Computed properties of TiNbGe2 (Pmm2)

This crystal was modelled from TiVGe2 (Pmm2; itself made from TiSi by substitution) by replacing V by Nb.

How was it computed?
Structure relaxed by PBE in the program VASP. Relaxed separately: the machine-learned potential PET-OMat-S.

Computing times, on virtual CPUs of a shared server
Method | k-points | One run
PBE (VASP) | 13×10×8 | 3 min on 1 CPU
PET-OMat-S | n/a | under 1 s on 1 CPU
One run is the wall time to compute the 4-atom cell from scratch, at fixed geometry with those k-points, plus any analysis of its bands, orbitals and charges, which differs between methods.

The density of states is a broadened average over interpolated bands, and can be 20% or more from the value at the Fermi level itself. The Fermi velocity is from interpolated bands, which at times puts it 10 to 20% too low.

What does the calculation predict?
Formation energy (eV/atom): PBE gives −0.345, PET-OMat-S gives −0.352
Volume per atom (Å³): PBE gives 16.71, PET-OMat-S gives 16.74
Density of states at E_F (states/eV per atom): PBE gives 0.52
Mean Fermi velocity (10⁵ m/s): PBE gives 5.1

It has no band gap in PBE, and the states at the Fermi level are mainly Ti d and Nb d.

What is known of its stability?
At 0 K, PET-OMat-S finds almost no stiffness against one strain.

Where are the atoms?
Orthorhombic, Pmm2 (No. 25), with a = 3.004 Å, b = 4.265 Å, c = 5.218 Å
Ti 1a (0, 0, 0.969)
Nb 1c (1/2, 0, 0.465)
Ge 1b (0, 1/2, 0.640), 1d (1/2, 1/2, 0.129)